Relaxed structures: Ba6Zn2HgIn3

In Ba6Zn2HgIn3, every Hg atom was replaced by Mg, Ga, Ag or Cd. Each began in the structure of Ba6Zn2HgIn3, and the atoms and the lattice relaxed within its symmetry.

Ba6MgZn2In3 (Immm), relaxed in PBEsol (doubtful: the k-mesh, or the interpolation on it, may be too coarse):
{"group": "Immm", "cell": {"a": 5.811, "b": 8.32, "c": 17.446}, "sites": [["Ba", "4h", 0, 0.2356, 0.5], ["Ba", "8l", 0, 0.2565, 0.1715], ["In", "2d", 0, 0.5, 0], ["In", "4j", 0, 0.5, 0.342], ["Mg", "2a", 0, 0, 0], ["Zn", "4i", 0, 0, 0.3343]]}

Ba6MgZn2In3 (Immm), relaxed in HSE06 (doubtful: the k-mesh, or the interpolation on it, may be too coarse):
{"group": "Immm", "cell": {"a": 5.97, "b": 8.531, "c": 17.923}, "sites": [["Ba", "4h", 0, 0.2387, 0.5], ["Ba", "8l", 0, 0.2551, 0.1706], ["In", "2d", 0, 0.5, 0], ["In", "4j", 0, 0.5, 0.3412], ["Mg", "2a", 0, 0, 0], ["Zn", "4i", 0, 0, 0.3352]]}

Ba6Zn2GaIn3 (Immm), relaxed in PBEsol (doubtful: the k-mesh, or the interpolation on it, may be too coarse):
{"group": "Immm", "cell": {"a": 5.78, "b": 8.219, "c": 17.351}, "sites": [["Ba", "4h", 0, 0.2488, 0.5], ["Ba", "8l", 0, 0.2502, 0.1671], ["Ga", "2a", 0, 0, 0], ["In", "2d", 0, 0.5, 0], ["In", "4j", 0, 0.5, 0.3354], ["Zn", "4i", 0, 0, 0.3344]]}

Ba6Zn2GaIn3 (Immm), relaxed in HSE06 (doubtful: the k-mesh, or the interpolation on it, may be too coarse):
{"group": "Immm", "cell": {"a": 5.94, "b": 8.448, "c": 17.794}, "sites": [["Ba", "4h", 0, 0.2502, 0.5], ["Ba", "8l", 0, 0.2495, 0.1664], ["Ga", "2a", 0, 0, 0], ["In", "2d", 0, 0.5, 0], ["In", "4j", 0, 0.5, 0.3351], ["Zn", "4i", 0, 0, 0.3352]]}

Ba6Zn2AgIn3 (Immm), relaxed in PBEsol (doubtful: the k-mesh, or the interpolation on it, may be too coarse):
{"group": "Immm", "cell": {"a": 5.799, "b": 8.172, "c": 17.39}, "sites": [["Ag", "2a", 0, 0, 0], ["Ba", "4h", 0, 0.2521, 0.5], ["Ba", "8l", 0, 0.2487, 0.1657], ["In", "2d", 0, 0.5, 0], ["In", "4j", 0, 0.5, 0.3304], ["Zn", "4i", 0, 0, 0.3323]]}

Ba6Zn2AgIn3 (Immm), relaxed in HSE06 (doubtful: the k-mesh, or the interpolation on it, may be too coarse):
{"group": "Immm", "cell": {"a": 5.97, "b": 8.373, "c": 17.918}, "sites": [["Ag", "2a", 0, 0, 0], ["Ba", "4h", 0, 0.2505, 0.5], ["Ba", "8l", 0, 0.2495, 0.1662], ["In", "2d", 0, 0.5, 0], ["In", "4j", 0, 0.5, 0.3305], ["Zn", "4i", 0, 0, 0.3326]]}

Ba6Zn2CdIn3 (Immm), relaxed in PBEsol (doubtful: the k-mesh, or the interpolation on it, may be too coarse):
{"group": "Immm", "cell": {"a": 5.814, "b": 8.257, "c": 17.44}, "sites": [["Ba", "4h", 0, 0.2437, 0.5], ["Ba", "8l", 0, 0.253, 0.1688], ["Cd", "2a", 0, 0, 0], ["In", "2d", 0, 0.5, 0], ["In", "4j", 0, 0.5, 0.3361], ["Zn", "4i", 0, 0, 0.3334]]}

Ba6Zn2CdIn3 (Immm), relaxed in HSE06 (doubtful: the k-mesh, or the interpolation on it, may be too coarse):
{"group": "Immm", "cell": {"a": 5.975, "b": 8.479, "c": 17.917}, "sites": [["Ba", "4h", 0, 0.2446, 0.5], ["Ba", "8l", 0, 0.2526, 0.1686], ["Cd", "2a", 0, 0, 0], ["In", "2d", 0, 0.5, 0], ["In", "4j", 0, 0.5, 0.3357], ["Zn", "4i", 0, 0, 0.3338]]}
